Relaxed structures: WSnS4

Sheets with different numbers of (010) layers were taken from layered WSnS4, stacked as in the bulk. Indices refer to the conventional cell of the ordered crystal (Pmmn). Each sheet stands free in vacuum, and its atoms and in-plane lattice relaxed.

WSnS4 (Pmmn), relaxed in rVV10 (our DFT code):
{"group": "Pmmn", "origin": 2, "cell": {"a": 3.426, "b": 11.734, "c": 6.542}, "sites": [["S", "4e", 0.25, 0.1211, 0.5355], ["S", "4e", 0.25, 0.6146, 0.8795], ["Sn", "2a", 0.25, 0.25, 0.9081], ["W", "2b", 0.25, 0.75, 0.6045]]}

WSnS4 (Pmmn), relaxed in r2SCAN+rVV10+SOC (our DFT code):
{"group": "Pmmn", "origin": 2, "cell": {"a": 3.362, "b": 11.972, "c": 6.245}, "sites": [["S", "4e", 0.25, 0.1238, 0.5509], ["S", "4e", 0.25, 0.62, 0.8831], ["Sn", "2a", 0.25, 0.25, 0.914], ["W", "2b", 0.25, 0.75, 0.591]]}

WSnS4 (Pmmn), relaxed in LDA (SIESTA) (doubtful: it relaxed to a cell whose proportions differ from the given one's by over 8%):
{"group": "Pmmn", "origin": 2, "cell": {"a": 3.306, "b": 11.254, "c": 6.359}, "sites": [["S", "4e", 0.25, 0.1164, 0.5417], ["S", "4e", 0.25, 0.6107, 0.8777], ["Sn", "2a", 0.25, 0.25, 0.9041], ["W", "2b", 0.25, 0.75, 0.5994]]}

A sheet of WSnS4 (Pmmn), 1 layer, relaxed in r2SCAN+rVV10 (our DFT code):
6
Lattice="6.227 0 0 0 3.3575 0 0 0 16.1772" pbc="T T F"
S 5.545 1.679 6.533
S 2.83 0 6.571
Sn 0.572 0 8.089
W 3.718 1.679 8.089
S 2.83 0 9.606
S 5.545 1.679 9.644

A sheet of WSnS4 (Pmmn), 1 layer, relaxed in rVV10 (our DFT code):
6
Lattice="6.5037 0 0 0 3.3855 0 0 0 16.1772" pbc="T T F"
S 5.72 1.693 6.501
S 2.997 0 6.552
Sn 0.624 0 8.089
W 3.918 1.693 8.089
S 2.997 0 9.625
S 5.72 1.693 9.676

A sheet of WSnS4 (Pmmn), 1 layer, relaxed in r2SCAN+rVV10+SOC (our DFT code):
6
Lattice="6.2265 0 0 0 3.3575 0 0 0 16.1772" pbc="T T F"
S 5.546 1.679 6.533
S 2.829 0 6.572
Sn 0.571 0 8.089
W 3.718 1.679 8.089
S 2.829 0 9.605
S 5.546 1.679 9.644

A sheet of WSnS4 (Pmmn), 1 layer, relaxed in LDA (SIESTA):
6
Lattice="6.3098 0 0 0 3.2633 0 0 0 16.1772" pbc="T T F"
S 5.562 1.632 6.523
S 2.882 0 6.558
Sn 0.644 0 8.089
W 3.787 1.632 8.089
S 2.882 0 9.619
S 5.562 1.632 9.655

A sheet of WSnS4 (Pmmn), 2 layers, relaxed in r2SCAN+rVV10 (our DFT code):
12
Lattice="6.2351 0 0 0 3.3589 0 0 0 22.0607" pbc="T T F"
S 2.82 0 6.51
S 5.535 1.679 6.484
Sn 0.554 0 8.038
W 3.703 1.679 8.032
S 2.813 0 9.541
S 5.521 1.679 9.595
S 0.715 0 12.465
S 3.422 1.679 12.52
W 2.532 0 14.029
Sn 5.681 1.679 14.022
S 0.7 0 15.577
S 3.415 1.679 15.551

A sheet of WSnS4 (Pmmn), 2 layers, relaxed in rVV10 (our DFT code):
12
Lattice="6.4948 0 0 0 3.4117 0 0 0 22.0607" pbc="T T F"
S 3.038 0 6.504
S 5.798 1.706 6.516
W 3.952 1.706 8.018
Sn 0.648 0 8.157
S 3.048 0 9.564
S 5.717 1.706 9.686
S 0.778 0 12.374
S 3.446 1.706 12.497
Sn 5.847 1.706 13.904
W 2.543 0 14.043
S 0.697 0 15.545
S 3.457 1.706 15.557

A sheet of WSnS4 (Pmmn), 2 layers, relaxed in r2SCAN+rVV10+SOC (our DFT code):
12
Lattice="6.2347 0 0 0 3.359 0 0 0 22.0607" pbc="T T F"
S 2.816 0 6.51
S 5.533 1.679 6.484
Sn 0.551 0 8.039
W 3.7 1.679 8.031
S 2.81 0 9.54
S 5.519 1.679 9.596
S 0.716 0 12.465
S 3.424 1.679 12.521
W 2.534 0 14.029
Sn 5.684 1.679 14.022
S 0.702 0 15.577
S 3.419 1.679 15.55

A sheet of WSnS4 (Pmmn), 2 layers, relaxed in LDA (SIESTA):
12
Lattice="6.3207 0 0 0 3.2771 0 0 0 22.0607" pbc="T T F"
S 5.554 1.639 6.629
S 2.89 0 6.654
Sn 0.627 0 8.176
W 3.775 1.639 8.192
S 2.868 0 9.702
S 5.546 1.639 9.762
S 0.775 0 12.299
S 3.453 1.639 12.359
W 2.546 0 13.868
Sn 5.694 1.639 13.885
S 0.767 0 15.431
S 3.431 1.639 15.407

A sheet of WSnS4 (Pmmn), 3 layers, relaxed in r2SCAN+rVV10 (our DFT code):
18
Lattice="6.2377 0 0 0 3.36 0 0 0 27.9442" pbc="T T F"
S 5.534 1.68 6.431
S 2.821 0 6.46
Sn 0.554 0 7.983
W 3.705 1.68 7.982
S 2.816 0 9.49
S 5.525 1.68 9.543
S 0.73 0 12.416
S 3.438 1.68 12.459
W 2.553 0 13.972
Sn 5.701 1.68 13.972
S 0.73 0 15.529
S 3.438 1.68 15.485
S 5.525 1.68 18.401
S 2.816 0 18.454
Sn 0.554 0 19.961
W 3.705 1.68 19.962
S 2.821 0 21.485
S 5.534 1.68 21.513

A sheet of WSnS4 (Pmmn), 3 layers, relaxed in rVV10 (our DFT code):
18
Lattice="6.4971 0 0 0 3.4135 0 0 0 27.9442" pbc="T T F"
S 3.012 0 6.492
S 5.755 1.707 6.486
W 3.922 1.707 8.014
Sn 0.615 0 8.109
S 3.013 0 9.55
S 5.698 1.707 9.659
S 0.762 0 12.384
S 3.474 1.707 12.449
W 2.566 0 13.972
Sn 5.868 1.707 13.972
S 3.474 1.707 15.496
S 0.762 0 15.56
S 5.698 1.707 18.285
S 3.013 0 18.395
Sn 0.615 0 19.836
W 3.922 1.707 19.93
S 3.012 0 21.453
S 5.755 1.707 21.458

A sheet of WSnS4 (Pmmn), 3 layers, relaxed in r2SCAN+rVV10+SOC (our DFT code):
18
Lattice="6.2378 0 0 0 3.3598 0 0 0 27.9442" pbc="T T F"
S 5.534 1.68 6.43
S 2.818 0 6.459
Sn 0.552 0 7.982
W 3.703 1.68 7.981
S 2.814 0 9.487
S 5.524 1.68 9.542
S 0.733 0 12.416
S 3.442 1.68 12.46
W 2.556 0 13.972
Sn 5.706 1.68 13.972
S 0.733 0 15.528
S 3.442 1.68 15.484
S 5.524 1.68 18.402
S 2.814 0 18.457
Sn 0.552 0 19.962
W 3.703 1.68 19.963
S 2.818 0 21.485
S 5.534 1.68 21.514

A sheet of WSnS4 (Pmmn), 3 layers, relaxed in LDA (SIESTA):
18
Lattice="6.3271 0 0 0 3.2845 0 0 0 27.9442" pbc="T T F"
S 5.559 1.642 6.731
S 2.895 0 6.757
Sn 0.626 0 8.276
W 3.78 1.642 8.295
S 2.875 0 9.8
S 5.552 1.642 9.863
S 0.788 0 12.404
S 3.455 1.642 12.456
W 2.561 0 13.972
Sn 5.72 1.642 13.972
S 0.788 0 15.54
S 3.455 1.642 15.488
S 2.875 0 18.144
S 5.552 1.642 18.081
W 3.78 1.642 19.65
Sn 0.626 0 19.668
S 2.895 0 21.187
S 5.559 1.642 21.213

A sheet of WSnS4 (Pmmn), 4 layers, relaxed in r2SCAN+rVV10 (our DFT code):
24
Lattice="6.2397 0 0 0 3.3612 0 0 0 33.8277" pbc="T T F"
S 2.811 0 6.424
S 5.525 1.681 6.396
Sn 0.545 0 7.948
W 3.696 1.681 7.946
S 2.807 0 9.453
S 5.517 1.681 9.507
S 0.729 0 12.37
S 3.437 1.681 12.415
W 2.55 0 13.928
Sn 5.7 1.681 13.925
S 3.435 1.681 15.439
S 0.727 0 15.483
S 5.513 1.681 18.345
S 2.805 0 18.388
Sn 0.54 0 19.903
W 3.689 1.681 19.9
S 2.803 0 21.412
S 5.511 1.681 21.458
S 0.723 0 24.32
S 3.432 1.681 24.375
W 2.543 0 25.881
Sn 5.695 1.681 25.88
S 0.715 0 27.432
S 3.428 1.681 27.404

A sheet of WSnS4 (Pmmn), 4 layers, relaxed in rVV10 (our DFT code):
24
Lattice="6.5039 0 0 0 3.4166 0 0 0 33.8277" pbc="T T F"
S 3.006 0 6.488
S 5.753 1.708 6.483
W 3.918 1.708 8.007
Sn 0.605 0 8.108
S 3.011 0 9.543
S 5.692 1.708 9.656
S 0.772 0 12.36
S 3.471 1.708 12.44
Sn 5.879 1.708 13.931
W 2.566 0 13.969
S 0.754 0 15.537
S 3.478 1.708 15.482
S 3.025 0 18.345
S 5.75 1.708 18.291
Sn 0.625 0 19.897
W 3.938 1.708 19.858
S 3.033 0 21.388
S 5.732 1.708 21.467
S 0.811 0 24.172
S 3.493 1.708 24.284
Sn 5.899 1.708 25.72
W 2.586 0 25.82
S 0.75 0 27.344
S 3.497 1.708 27.339

A sheet of WSnS4 (Pmmn), 4 layers, relaxed in r2SCAN+rVV10+SOC (our DFT code):
24
Lattice="6.24 0 0 0 3.3606 0 0 0 33.8277" pbc="T T F"
S 2.811 0 6.415
S 5.528 1.68 6.386
Sn 0.543 0 7.939
W 3.697 1.68 7.936
S 2.807 0 9.442
S 5.517 1.68 9.498
S 0.731 0 12.364
S 3.438 1.68 12.411
W 2.552 0 13.925
Sn 5.703 1.68 13.918
S 3.438 1.68 15.434
S 0.726 0 15.477
S 2.802 0 18.393
S 5.514 1.68 18.35
Sn 0.537 0 19.91
W 3.688 1.68 19.903
S 2.802 0 21.416
S 5.509 1.68 21.463
S 0.723 0 24.33
S 3.433 1.68 24.386
W 2.543 0 25.892
Sn 5.697 1.68 25.888
S 0.712 0 27.441
S 3.429 1.68 27.413

A sheet of WSnS4 (Pmmn), 4 layers, relaxed in LDA (SIESTA):
24
Lattice="6.332 0 0 0 3.2896 0 0 0 33.8277" pbc="T T F"
S 5.577 1.645 6.848
S 2.911 0 6.876
Sn 0.637 0 8.395
W 3.798 1.645 8.409
S 2.897 0 9.916
S 5.569 1.645 9.98
S 0.795 0 12.505
S 3.458 1.645 12.564
W 2.563 0 14.08
Sn 5.733 1.645 14.069
S 0.787 0 15.643
S 3.455 1.645 15.591
S 2.877 0 18.236
S 5.545 1.645 18.185
W 3.768 1.645 19.748
Sn 0.599 0 19.759
S 2.874 0 21.263
S 5.537 1.645 21.322
S 0.763 0 23.848
S 3.435 1.645 23.912
W 2.534 0 25.418
Sn 5.695 1.645 25.433
S 0.755 0 26.979
S 3.421 1.645 26.952
